Magnetic moments of RbZnMnF6 (Imma)

The starting structure is that of CsMgGaF6 (Imma), with Ga replaced by Mn, Cs replaced by Rb, and Mg replaced by Zn.

Method
VASP relaxed the atoms and the lattice in PBE+U, with PBE PAW potentials (F, Mn_pv, Zn, Rb_sv), a 520 eV cutoff, Gaussian smearing of 0.05 eV, U = 3.9 eV on Mn d and 4×4×4 k-points along the computed cell's own vectors. r2SCAN was run once at that geometry, with no U, from the same starting spins. The spins are collinear and spin–orbit coupling is left out, so no moment has an orbital part. An atom's moment is the part within a sphere round it, so the atoms' moments needn't add up to the cell's. In a test, such moments on V to Ni lay typically 0.2 to 0.4 μB from measured ordered moments. In a test, a search of spin orders like the one below ended with antiparallel spins for three in four known antiferromagnets, and with parallel ones for seven in eight ferromagnets.

Computing times, on virtual CPUs of a shared Intel Xeon server
Method | k-points | Work | Runs | Total CPU time
PBE+U (VASP) | 4×4×4 | 1 cell of 18 atoms, relaxed | 5 | 2.7 h
r2SCAN (VASP) | 4×4×4 | 1 cell of 18 atoms, fixed geometry | 1 | 1.7 h
A total includes any relaxation, mostly from another method's geometry, and further runs for band edges, spin states, other properties or references, whose cells and meshes can differ.

The PBE+U formation energy is against the pure elements, each relaxed by the same method but with no U on Mn. It includes the fitted corrections of Wang et al. (2021) that the Materials Project uses: −0.462 eV for each F and −1.668 eV for each Mn. In a test on known compounds, such values lay typically 0.05 eV per atom from measured enthalpies, and over 0.18 in one case of ten. It doesn't show whether the crystal is stable against other compounds.

Structure
The crystal is orthorhombic (Imma). Its 18-atom cell in fractional coordinates:
a, b, c = 7.412, 7.412, 7.412 Å; α, β, γ = 121.52°, 116.57°, 91.72°
F 0.8263 0.0763 0.75
F 0.4202 0.6702 0.75
F 0.8269 0.6895 0.7588
F 0.4307 0.0681 0.7412
F 0.8269 0.0681 0.1374
F 0.4307 0.6895 0.3626
F 0.1737 0.9237 0.25
F 0.5798 0.3298 0.25
F 0.1731 0.3105 0.2412
F 0.5693 0.9319 0.2588
F 0.1731 0.9319 0.8626
F 0.5693 0.3105 0.6374
Mn 0.5 0 0.5
Mn 0 0 0
Zn 0.5 0 0
Zn 0.5 0.5 0.5
Rb 0.8707 0.6207 0.25
Rb 0.1293 0.3793 0.75

Spin moments in μB, in the same order of atoms:
PBE+U: 0.00 0.00 0.00 0.00 0.00 0.00 0.00 0.00 0.00 0.00 0.00 0.00 3.82 −3.82 0.00 0.00 0.00 0.00
r2SCAN: 0.00 0.00 −0.01 0.01 −0.01 0.01 0.00 0.00 −0.01 0.01 −0.01 0.01 3.74 −3.74 0.00 0.00 0.00 0.00

Results
Net spin moment of the 18-atom cell: PBE+U gives 0.00 μB, r2SCAN gives 0.00 μB
Formation energy: PBE+U gives −2.828 eV/atom
Volume: PBE+U gives 16.18 Å³ per atom

In PBE+U the state given has antiparallel spins that cancel, and a gap at the computed k-points. Its spins started with sizes of 5 μB on Mn. The crystal was first relaxed from a start with parallel spins, and one other pattern of signs was then tried at that geometry. That lay 16 meV per atom of Mn below the first state, so it was relaxed in its turn and is the one given. The first had parallel spins, with a net moment of 8.00 μB for this cell. An order that wasn't tried may lie lower. The relaxation kept the symmetry of the atoms and their starting spins. Any distortions of under 0.02 Å were then averaged out.